Computed properties of HfZr4S10 (R-3m)

This crystal was built from HfZr4O10 (R-3m; itself made from ZrO2 by substitution) by replacing O by S.

Method
Structure relaxed by PBE in the program Quantum ESPRESSO.

Computing times, on virtual CPUs of a shared server
Method | k-points | One run
PBE (Quantum ESPRESSO) | 9×9×9 | 16 min on 16 CPUs
One run is the wall time to compute the 15-atom cell from scratch, at fixed geometry with those k-points, plus any analysis of its bands, orbitals and charges, which differs between methods.

A machine-learned potential finds that this structure, once disturbed, distorts and gains at least 254 meV per atom. The formation energy's elemental references include the S8 molecule.

Structure
The crystal is trigonal (R-3m). Its primitive cell in POSCAR format:
HfZr4S10
1.0
-4.4197 0 0
2.2099 -3.8276 0
2.2099 1.2759 18.0797
S Zr Hf
10 4 1
Direct
0.3011 0.6505 0.9516
0.9012 0.9506 0.8518
0.5004 0.2502 0.7506
0.1005 0.5503 0.6508
0.6999 0.85 0.5499
0.3001 0.15 0.4501
0.8995 0.4497 0.3492
0.4996 0.7498 0.2494
0.0988 0.0494 0.1482
0.6989 0.3495 0.0484
0.2008 0.6004 0.8011
0.4002 0.2001 0.6003
0.5998 0.7999 0.3997
0.7992 0.3996 0.1989
0 0 0

Hf has 8 S at 2.68 to 2.70 Å; Zr has 8 S at 2.71 to 2.72 Å.

Properties
Formation energy (eV/atom): PBE gives −1.280
Volume per atom (Å³): PBE gives 20.39

It has no band gap in PBE. The machine-learned potential MACE-MPA-0 has no result, as it relaxes the crystal to another structure.